Relaxed structures: Hf2MoN3

One point defect at a time was put into Hf2MoN3: N vacancy (site 2 of 3); Hf-on-Mo antisite; N interstitial. The perfect cell has 48 atoms. Its lattice was held, and the atoms relaxed.

Hf2MoN3 (P-6m2), relaxed in r2SCAN:
{"group": "P-6m2", "cell": {"a": 3.044, "c": 16.534}, "sites": [["Hf", "1a", 0, 0, 0], ["Hf", "1d", "1/3", "2/3", 0.5], ["Hf", "2h", "1/3", "2/3", 0.1657], ["Mo", "2g", 0, 0, 0.3336], ["N", "2i", "2/3", "1/3", 0.0826], ["N", "2i", "2/3", "1/3", 0.2538], ["N", "2i", "2/3", "1/3", 0.4118]]}

Hf2MoN3 (P-6m2), relaxed in PBEsol:
{"group": "P-6m2", "cell": {"a": 3.031, "c": 16.365}, "sites": [["Hf", "1a", 0, 0, 0], ["Hf", "1d", "1/3", "2/3", 0.5], ["Hf", "2h", "1/3", "2/3", 0.1667], ["Mo", "2g", 0, 0, 0.3344], ["N", "2i", "2/3", "1/3", 0.0835], ["N", "2i", "2/3", "1/3", 0.2544], ["N", "2i", "2/3", "1/3", 0.4124]]}

A neutral N vacancy (site 2 of 3) in Hf2MoN3 (P-6m2), 48-atom cell, relaxed in r2SCAN:
{"group": "P3m1", "cell": {"a": 6.089, "c": 16.534}, "sites": [["Hf", "1b", "1/3", "2/3", 0.1651], ["Hf", "1b", "1/3", "2/3", 0.5036], ["Hf", "1b", "1/3", "2/3", 0.8326], ["Hf", "1c", "2/3", "1/3", 0.9994], ["Hf", "3d", 0.166, 0.3321, 0.9986], ["Hf", "3d", 0.332, 0.166, 0.5014], ["Hf", "3d", 0.334, 0.167, 0.1652], ["Hf", "3d", 0.3358, 0.1679, 0.831], ["Mo", "1c", "2/3", "1/3", 0.3346], ["Mo", "1c", "2/3", "1/3", 0.6647], ["Mo", "3d", 0.1665, 0.3331, 0.3344], ["Mo", "3d", 0.1701, 0.3403, 0.6696], ["N", "1a", 0, 0, 0.0825], ["N", "1a", 0, 0, 0.2546], ["N", "1a", 0, 0, 0.4134], ["N", "1a", 0, 0, 0.5965], ["N", "1a", 0, 0, 0.914], ["N", "3d", 0.0001, 0.5, 0.2547], ["N", "3d", 0.0013, 0.5006, 0.4136], ["N", "3d", 0.0015, 0.5007, 0.0823], ["N", "3d", 0.0015, 0.5007, 0.9153], ["N", "3d", 0.5001, 0.0002, 0.744], ["N", "3d", 0.5062, 0.0124, 0.5876]]}

A neutral N vacancy (site 2 of 3) in Hf2MoN3 (P-6m2), 48-atom cell, relaxed in PBEsol:
{"group": "P3m1", "cell": {"a": 6.063, "c": 16.365}, "sites": [["Hf", "1b", "1/3", "2/3", 0.1659], ["Hf", "1b", "1/3", "2/3", 0.5032], ["Hf", "1b", "1/3", "2/3", 0.8319], ["Hf", "1c", "2/3", "1/3", 0.9997], ["Hf", "3d", 0.1661, 0.3323, 0.9987], ["Hf", "3d", 0.3323, 0.1661, 0.5012], ["Hf", "3d", 0.3337, 0.1669, 0.1661], ["Hf", "3d", 0.3353, 0.1676, 0.8307], ["Mo", "1c", "2/3", "1/3", 0.3351], ["Mo", "1c", "2/3", "1/3", 0.6651], ["Mo", "3d", 0.1666, 0.3333, 0.3349], ["Mo", "3d", 0.1708, 0.3415, 0.6679], ["N", "1a", 0, 0, 0.0834], ["N", "1a", 0, 0, 0.2552], ["N", "1a", 0, 0, 0.4138], ["N", "1a", 0, 0, 0.5953], ["N", "1a", 0, 0, 0.9135], ["N", "3d", 0.0005, 0.5002, 0.7433], ["N", "3d", 0.0009, 0.5004, 0.915], ["N", "3d", 0.001, 0.5005, 0.414], ["N", "3d", 0.0012, 0.5006, 0.0831], ["N", "3d", 0.5, 0.0001, 0.2553], ["N", "3d", 0.5059, 0.0118, 0.5873]]}

A neutral Hf-on-Mo antisite in Hf2MoN3 (P-6m2), 48-atom cell, relaxed in r2SCAN:
{"group": "P3m1", "cell": {"a": 6.089, "c": 16.534}, "sites": [["Hf", "1a", 0, 0, 0.1656], ["Hf", "1a", 0, 0, 0.4991], ["Hf", "1a", 0, 0, 0.8346], ["Hf", "1b", "1/3", "2/3", 0.0008], ["Hf", "1b", "1/3", "2/3", 0.6668], ["Hf", "3d", 0, 0.5, 0.1659], ["Hf", "3d", 0.0003, 0.5001, 0.4994], ["Hf", "3d", 0.0004, 0.5002, 0.8352], ["Hf", "3d", 0.3333, 0.1667, 0.0001], ["Mo", "1b", "1/3", "2/3", 0.3327], ["Mo", "3d", 0.3346, 0.1673, 0.3337], ["Mo", "3d", 0.3366, 0.1683, 0.6667], ["N", "1c", "2/3", "1/3", 0.0828], ["N", "1c", "2/3", "1/3", 0.2539], ["N", "1c", "2/3", "1/3", 0.4121], ["N", "1c", "2/3", "1/3", 0.587], ["N", "1c", "2/3", "1/3", 0.746], ["N", "1c", "2/3", "1/3", 0.9176], ["N", "3d", 0.1631, 0.3262, 0.5862], ["N", "3d", 0.1636, 0.3272, 0.7474], ["N", "3d", 0.1663, 0.3326, 0.2538], ["N", "3d", 0.1666, 0.3332, 0.0826], ["N", "3d", 0.167, 0.334, 0.4117], ["N", "3d", 0.167, 0.334, 0.9177]]}

A neutral Hf-on-Mo antisite in Hf2MoN3 (P-6m2), 48-atom cell, relaxed in PBEsol:
{"group": "P3m1", "cell": {"a": 6.063, "c": 16.365}, "sites": [["Hf", "1a", 0, 0, 0.0009], ["Hf", "1a", 0, 0, 0.6663], ["Hf", "1c", "2/3", "1/3", 0.1665], ["Hf", "1c", "2/3", "1/3", 0.4985], ["Hf", "1c", "2/3", "1/3", 0.8341], ["Hf", "3d", 0.0001, 0.5, 0.0003], ["Hf", "3d", 0.1666, 0.3332, 0.8344], ["Hf", "3d", 0.1667, 0.3333, 0.1668], ["Hf", "3d", 0.1667, 0.3334, 0.4992], ["Mo", "1a", 0, 0, 0.333], ["Mo", "3d", 0.0012, 0.5006, 0.3344], ["Mo", "3d", 0.0024, 0.5012, 0.666], ["N", "1b", "1/3", "2/3", 0.0838], ["N", "1b", "1/3", "2/3", 0.2544], ["N", "1b", "1/3", "2/3", 0.4125], ["N", "1b", "1/3", "2/3", 0.5866], ["N", "1b", "1/3", "2/3", 0.7453], ["N", "1b", "1/3", "2/3", 0.917], ["N", "3d", 0.3322, 0.1661, 0.412], ["N", "3d", 0.3325, 0.1662, 0.9171], ["N", "3d", 0.3334, 0.1667, 0.0835], ["N", "3d", 0.3343, 0.1671, 0.2542], ["N", "3d", 0.3404, 0.1702, 0.7467], ["N", "3d", 0.341, 0.1705, 0.5857]]}

A neutral N interstitial in Hf2MoN3 (P-6m2), 48-atom cell, relaxed in r2SCAN:
49
Lattice="6.0887 0 0 -3.0444 5.273 0 0 0 16.5338" pbc="T T T"
Hf 1.545 2.566 0.043
Hf 4.59 2.558 0.034
Hf 0.025 5.192 0.019
Hf 3.063 5.19 0.038
N 1.571 0.811 1.405
N 4.602 0.814 1.41
N 0.038 3.46 1.402
N 3.085 3.453 1.413
Hf 0.069 1.704 2.757
Hf 3.106 1.709 2.777
Hf -1.464 4.347 2.772
Hf 1.574 4.353 2.799
N 1.632 0.844 4.233
N 4.715 0.936 4.186
N 0.031 3.382 4.171
N 3.138 3.48 4.221
Mo 0.369 5.086 5.304
Mo 0.101 0.104 5.544
Mo 1.525 2.599 5.509
Mo -1.508 2.733 5.576
N 4.63 1.054 6.836
N 0.05 3.561 6.834
N 1.471 1.09 6.925
N 3.105 3.655 6.917
Hf -1.399 4.603 8.192
Hf 1.478 4.59 8.17
Hf 0.052 1.895 8.342
Hf 3.086 1.921 8.269
N 1.598 1 9.622
N 4.627 0.956 9.604
N 2.428 3.542 9.75
N 0.051 3.606 9.784
N 3.782 3.558 9.775
Mo 3.05 0.29 10.915
Mo -1.282 2.409 11.124
Mo 2.687 5.059 11.128
Mo 1.371 2.556 11.153
N 1.457 0.739 12.363
N 3.073 3.374 12.402
N 4.498 0.768 12.466
N -0.027 3.356 12.508
Hf 3.021 1.657 13.806
Hf -1.538 4.295 13.786
Hf 1.503 4.282 13.818
Hf -0.006 1.632 13.855
N 1.532 0.784 15.191
N 4.562 0.788 15.209
N 0.001 3.424 15.202
N 3.053 3.421 15.186

A neutral N interstitial in Hf2MoN3 (P-6m2), 48-atom cell, relaxed in PBEsol:
49
Lattice="6.0628 0 0 -3.0314 5.2506 0 0 0 16.3654" pbc="T T T"
Hf 4.572 2.549 0.036
Hf 1.54 2.554 0.041
Hf 0.026 5.173 0.023
Hf 3.053 5.171 0.036
N 1.562 0.808 1.398
N 4.583 0.81 1.4
N 0.038 3.445 1.393
N 3.07 3.44 1.404
Hf 0.065 1.694 2.739
Hf 3.092 1.699 2.756
Hf -1.461 4.324 2.751
Hf 1.569 4.329 2.771
N 0.031 3.386 4.14
N 1.618 0.836 4.203
N 4.678 0.914 4.152
N 3.109 3.466 4.187
Mo 0.326 5.095 5.296
Mo 0.088 0.11 5.493
Mo 1.516 2.596 5.456
Mo -1.509 2.725 5.518
N 4.602 1.046 6.758
N 1.467 1.085 6.843
N 0.047 3.54 6.758
N 3.081 3.638 6.832
Hf -1.395 4.572 8.086
Hf 1.475 4.559 8.083
Hf 3.075 1.911 8.184
Hf 0.042 1.876 8.261
N 4.592 0.941 9.537
N 1.595 0.979 9.539
N 2.416 3.527 9.654
N 3.766 3.539 9.663
N 0.051 3.58 9.692
Mo 3.028 0.237 10.811
Mo -1.284 2.427 11.019
Mo 1.37 2.535 11.048
Mo 2.726 5.053 11.003
N 1.46 0.737 12.225
N 3.073 3.363 12.247
N 4.493 0.766 12.309
N -0.012 3.377 12.358
Hf -1.523 4.279 13.649
Hf -0.002 1.634 13.704
Hf 3.018 1.651 13.656
Hf 1.51 4.272 13.671
N 1.53 0.786 15.031
N 4.547 0.787 15.045
N 0.008 3.414 15.04
N 3.043 3.409 15.026
